Relaxed structures: TiSi4C5

In TiSi4C5, a fraction x of the Ti atoms was replaced by Hf. Every composition used one cell of 20 atoms with 2 of these sites, and the atoms and the lattice relaxed.

TiSi4C5 (Imm2), relaxed in PBE (VASP):
{"group": "Imm2", "cell": {"a": 3.129, "b": 15.856, "c": 4.445}, "sites": [["C", "2b", 0, 0.5, 0.0316], ["C", "4d", 0, 0.1077, 0.9916], ["C", "4d", 0, 0.2998, 0.9953], ["Si", "4d", 0, 0.2022, 0.2486], ["Si", "4d", 0, 0.3968, 0.2507], ["Ti", "2a", 0, 0, 0.2466]]}

HfSi4C5 (Imm2), relaxed in PBE (VASP):
{"group": "Imm2", "cell": {"a": 3.171, "b": 16.248, "c": 4.461}, "sites": [["C", "2a", 0, 0, 0.9405], ["C", "4d", 0, 0.2001, 0.01], ["C", "4d", 0, 0.3864, 0.0137], ["Hf", "2b", 0, 0.5, 0.7562], ["Si", "4d", 0, 0.1066, 0.748], ["Si", "4d", 0, 0.2957, 0.755]]}
